Relaxed structures: Cd2Zn3S2Se3

Biaxial strain was applied to Cd2Zn3S2Se3 in the (11-20) plane. Positive strain is tensile. Indices refer to the conventional cell of the ordered crystal (R3m). The atoms and the rest of the lattice relaxed, so that the only stress is the imposed one.

Cd2Zn3S2Se3 (R3m), -2% biaxial strain in the (11-20) plane, relaxed in HSE06:
{"group": "Cm", "cell": {"a": 6.911, "b": 4.145, "c": 16.586, "beta": 97.98}, "sites": [["Cd", "2a", 0.1054, 0.5, 0.8031], ["Cd", "2a", 0.3073, 0.5, 0.4029], ["S", "2a", 0.1486, 0.5, 0.9565], ["S", "2a", 0.248, 0, 0.7498], ["Se", "2a", 0.0471, 0, 0.1439], ["Se", "2a", 0.3485, 0.5, 0.5618], ["Se", "2a", 0.4457, 0, 0.3381], ["Zn", "2a", 0.2018, 0, 0.6086], ["Zn", "2a", 0.4003, 0, 0.19], ["Zn", "2a", 0.4975, 0.5, 0.9953]]}

Cd2Zn3S2Se3 (R3m), -2% biaxial strain in the (11-20) plane, relaxed in PBEsol:
{"group": "Cm", "cell": {"a": 6.827, "b": 4.099, "c": 16.413, "beta": 97.97}, "sites": [["Cd", "2a", 0.106, 0.5, 0.8037], ["Cd", "2a", 0.308, 0.5, 0.4033], ["S", "2a", 0.1479, 0.5, 0.9572], ["S", "2a", 0.248, 0, 0.7497], ["Se", "2a", 0.047, 0, 0.1436], ["Se", "2a", 0.3481, 0.5, 0.5622], ["Se", "2a", 0.4456, 0, 0.3373], ["Zn", "2a", 0.2016, 0, 0.6088], ["Zn", "2a", 0.4006, 0, 0.1894], ["Zn", "2a", 0.497, 0.5, 0.9948]]}

Cd2Zn3S2Se3 (R3m), -2% biaxial strain in the (11-20) plane, relaxed in r2SCAN:
{"group": "Cm", "cell": {"a": 6.874, "b": 4.126, "c": 16.541, "beta": 97.96}, "sites": [["Cd", "2a", 0.1061, 0.5, 0.8037], ["Cd", "2a", 0.3087, 0.5, 0.4032], ["S", "2a", 0.1478, 0.5, 0.9573], ["S", "2a", 0.2479, 0, 0.7492], ["Se", "2a", 0.047, 0, 0.1437], ["Se", "2a", 0.3479, 0.5, 0.5621], ["Se", "2a", 0.4462, 0, 0.337], ["Zn", "2a", 0.2012, 0, 0.6087], ["Zn", "2a", 0.4004, 0, 0.1895], ["Zn", "2a", 0.4967, 0.5, 0.9955]]}

Cd2Zn3S2Se3 (R3m), -1% biaxial strain in the (11-20) plane, relaxed in HSE06:
{"group": "Cm", "cell": {"a": 6.982, "b": 4.107, "c": 16.755, "beta": 97.98}, "sites": [["Cd", "2a", 0.1031, 0.5, 0.8035], ["Cd", "2a", 0.3039, 0.5, 0.4031], ["S", "2a", 0.1505, 0.5, 0.9561], ["S", "2a", 0.2488, 0, 0.7493], ["Se", "2a", 0.0474, 0, 0.1436], ["Se", "2a", 0.3514, 0.5, 0.5613], ["Se", "2a", 0.4456, 0, 0.3378], ["Zn", "2a", 0.2027, 0, 0.609], ["Zn", "2a", 0.3984, 0, 0.1905], ["Zn", "2a", 0.4982, 0.5, 0.9958]]}

Cd2Zn3S2Se3 (R3m), -1% biaxial strain in the (11-20) plane, relaxed in PBEsol:
{"group": "Cm", "cell": {"a": 6.897, "b": 4.059, "c": 16.581, "beta": 97.97}, "sites": [["Cd", "2a", 0.1036, 0.5, 0.8041], ["Cd", "2a", 0.3042, 0.5, 0.4036], ["S", "2a", 0.1504, 0.5, 0.9567], ["S", "2a", 0.2487, 0, 0.7492], ["Se", "2a", 0.0472, 0, 0.1432], ["Se", "2a", 0.3514, 0.5, 0.5617], ["Se", "2a", 0.4453, 0, 0.337], ["Zn", "2a", 0.2027, 0, 0.6091], ["Zn", "2a", 0.3984, 0, 0.19], ["Zn", "2a", 0.4981, 0.5, 0.9953]]}

Cd2Zn3S2Se3 (R3m), -1% biaxial strain in the (11-20) plane, relaxed in r2SCAN:
{"group": "Cm", "cell": {"a": 6.944, "b": 4.086, "c": 16.71, "beta": 97.96}, "sites": [["Cd", "2a", 0.1036, 0.5, 0.8041], ["Cd", "2a", 0.3045, 0.5, 0.4034], ["S", "2a", 0.1503, 0.5, 0.9568], ["S", "2a", 0.2486, 0, 0.7487], ["Se", "2a", 0.0473, 0, 0.1434], ["Se", "2a", 0.3513, 0.5, 0.5617], ["Se", "2a", 0.4456, 0, 0.3367], ["Zn", "2a", 0.2025, 0, 0.609], ["Zn", "2a", 0.3984, 0, 0.1901], ["Zn", "2a", 0.4979, 0.5, 0.996]]}

Cd2Zn3S2Se3 (R3m), +1% biaxial strain in the (11-20) plane, relaxed in HSE06:
{"group": "Cm", "cell": {"a": 7.123, "b": 4.038, "c": 17.093, "beta": 97.98}, "sites": [["Cd", "2a", 0.2012, 0, 0.5965], ["Cd", "2a", 0.4005, 0, 0.196], ["S", "2a", 0.2497, 0.5, 0.2514], ["S", "2a", 0.3471, 0, 0.0448], ["Se", "2a", 0.0537, 0.5, 0.6625], ["Se", "2a", 0.1447, 0, 0.4395], ["Se", "2a", 0.4517, 0.5, 0.8569], ["Zn", "2a", 0.0007, 0, 0.0034], ["Zn", "2a", 0.1041, 0.5, 0.8086], ["Zn", "2a", 0.2967, 0.5, 0.3904]]}

Cd2Zn3S2Se3 (R3m), +1% biaxial strain in the (11-20) plane, relaxed in PBEsol:
{"group": "Cm", "cell": {"a": 7.036, "b": 3.987, "c": 16.916, "beta": 97.97}, "sites": [["Cd", "2a", 0.2011, 0, 0.5959], ["Cd", "2a", 0.4005, 0, 0.1954], ["S", "2a", 0.2497, 0.5, 0.2517], ["S", "2a", 0.3466, 0, 0.0442], ["Se", "2a", 0.0539, 0.5, 0.6634], ["Se", "2a", 0.1443, 0, 0.4391], ["Se", "2a", 0.4519, 0.5, 0.8573], ["Zn", "2a", 0.0009, 0, 0.0037], ["Zn", "2a", 0.1045, 0.5, 0.809], ["Zn", "2a", 0.2966, 0.5, 0.3902]]}

Cd2Zn3S2Se3 (R3m), +1% biaxial strain in the (11-20) plane, relaxed in r2SCAN:
{"group": "Cm", "cell": {"a": 7.085, "b": 4.015, "c": 17.048, "beta": 97.96}, "sites": [["Cd", "2a", 0.2014, 0, 0.5961], ["Cd", "2a", 0.4006, 0, 0.1954], ["S", "2a", 0.2499, 0.5, 0.2521], ["S", "2a", 0.3465, 0, 0.044], ["Se", "2a", 0.0543, 0.5, 0.6637], ["Se", "2a", 0.1443, 0, 0.4391], ["Se", "2a", 0.4518, 0.5, 0.8571], ["Zn", "2a", 0.0004, 0, 0.0031], ["Zn", "2a", 0.1044, 0.5, 0.809], ["Zn", "2a", 0.2965, 0.5, 0.3903]]}

Cd2Zn3S2Se3 (R3m), +2% biaxial strain in the (11-20) plane, relaxed in HSE06:
{"group": "Cm", "cell": {"a": 7.193, "b": 4.007, "c": 17.263, "beta": 97.98}, "sites": [["Cd", "2a", 0.2031, 0, 0.5963], ["Cd", "2a", 0.4022, 0, 0.1959], ["S", "2a", 0.2491, 0.5, 0.2517], ["S", "2a", 0.3465, 0, 0.0452], ["Se", "2a", 0.0531, 0.5, 0.6626], ["Se", "2a", 0.1434, 0, 0.4398], ["Se", "2a", 0.4512, 0.5, 0.8571], ["Zn", "2a", 0.1049, 0.5, 0.8082], ["Zn", "2a", 0.2966, 0.5, 0.3901], ["Zn", "2a", 0.5, 0.5, 0.003]]}

Cd2Zn3S2Se3 (R3m), +2% biaxial strain in the (11-20) plane, relaxed in PBEsol:
{"group": "Cm", "cell": {"a": 7.106, "b": 3.955, "c": 17.083, "beta": 97.97}, "sites": [["Cd", "2a", 0.2031, 0, 0.5957], ["Cd", "2a", 0.4022, 0, 0.1953], ["S", "2a", 0.249, 0.5, 0.252], ["S", "2a", 0.3458, 0, 0.0447], ["Se", "2a", 0.0533, 0.5, 0.6635], ["Se", "2a", 0.1428, 0, 0.4395], ["Se", "2a", 0.4513, 0.5, 0.8575], ["Zn", "2a", 0.0004, 0, 0.0033], ["Zn", "2a", 0.1055, 0.5, 0.8086], ["Zn", "2a", 0.2966, 0.5, 0.3899]]}

Cd2Zn3S2Se3 (R3m), +2% biaxial strain in the (11-20) plane, relaxed in r2SCAN:
{"group": "Cm", "cell": {"a": 7.155, "b": 3.984, "c": 17.216, "beta": 97.96}, "sites": [["Cd", "2a", 0.2036, 0, 0.596], ["Cd", "2a", 0.4024, 0, 0.1952], ["S", "2a", 0.2494, 0.5, 0.2524], ["S", "2a", 0.3456, 0, 0.0444], ["Se", "2a", 0.0538, 0.5, 0.6638], ["Se", "2a", 0.1428, 0, 0.4395], ["Se", "2a", 0.4513, 0.5, 0.8573], ["Zn", "2a", 0.1053, 0.5, 0.8086], ["Zn", "2a", 0.2963, 0.5, 0.39], ["Zn", "2a", 0.4996, 0.5, 0.0027]]}

Cd2Zn3S2Se3 (R3m), +2% biaxial strain in the (11-20) plane, relaxed in r2SCAN+D4:
{"group": "Cm", "cell": {"a": 7.125, "b": 3.966, "c": 17.159, "beta": 97.96}, "sites": [["Cd", "2a", 0.2037, 0, 0.5958], ["Cd", "2a", 0.4024, 0, 0.195], ["S", "2a", 0.2493, 0.5, 0.2524], ["S", "2a", 0.3453, 0, 0.0443], ["Se", "2a", 0.0539, 0.5, 0.664], ["Se", "2a", 0.1425, 0, 0.4395], ["Se", "2a", 0.4513, 0.5, 0.8575], ["Zn", "2a", 0.1055, 0.5, 0.8087], ["Zn", "2a", 0.2962, 0.5, 0.39], ["Zn", "2a", 0.4997, 0.5, 0.0028]]}

Cd2Zn3S2Se3 (R3m), +2% biaxial strain in the (11-20) plane, other dimensions held, relaxed in HSE06:
{"group": "Cm", "cell": {"a": 7.193, "b": 4.071, "c": 17.263, "beta": 97.98}, "sites": [["Cd", "2a", 0.2013, 0, 0.5968], ["Cd", "2a", 0.4008, 0, 0.1964], ["S", "2a", 0.2498, 0.5, 0.2515], ["S", "2a", 0.3474, 0, 0.0451], ["Se", "2a", 0.0534, 0.5, 0.6622], ["Se", "2a", 0.1449, 0, 0.4396], ["Se", "2a", 0.4516, 0.5, 0.8568], ["Zn", "2a", 0.0003, 0, 0.0032], ["Zn", "2a", 0.1038, 0.5, 0.8083], ["Zn", "2a", 0.2967, 0.5, 0.3903]]}

Cd2Zn3S2Se3 (R3m), +2% biaxial strain in the (11-20) plane, other dimensions held, relaxed in PBEsol:
{"group": "Cm", "cell": {"a": 7.106, "b": 4.022, "c": 17.083, "beta": 97.97}, "sites": [["Cd", "2a", 0.2012, 0, 0.5963], ["Cd", "2a", 0.4007, 0, 0.1958], ["S", "2a", 0.2498, 0.5, 0.2517], ["S", "2a", 0.347, 0, 0.0446], ["Se", "2a", 0.0537, 0.5, 0.663], ["Se", "2a", 0.1445, 0, 0.4392], ["Se", "2a", 0.4517, 0.5, 0.8571], ["Zn", "2a", 0.0006, 0, 0.0035], ["Zn", "2a", 0.1042, 0.5, 0.8087], ["Zn", "2a", 0.2966, 0.5, 0.3901]]}

Cd2Zn3S2Se3 (R3m), +2% biaxial strain in the (11-20) plane, other dimensions held, relaxed in r2SCAN:
{"group": "Cm", "cell": {"a": 7.155, "b": 4.05, "c": 17.216, "beta": 97.96}, "sites": [["Cd", "2a", 0.2015, 0, 0.5965], ["Cd", "2a", 0.4008, 0, 0.1958], ["S", "2a", 0.25, 0.5, 0.2521], ["S", "2a", 0.3469, 0, 0.0444], ["Se", "2a", 0.054, 0.5, 0.6634], ["Se", "2a", 0.1445, 0, 0.4392], ["Se", "2a", 0.4517, 0.5, 0.857], ["Zn", "2a", 0, 0, 0.0028], ["Zn", "2a", 0.104, 0.5, 0.8087], ["Zn", "2a", 0.2965, 0.5, 0.3902]]}
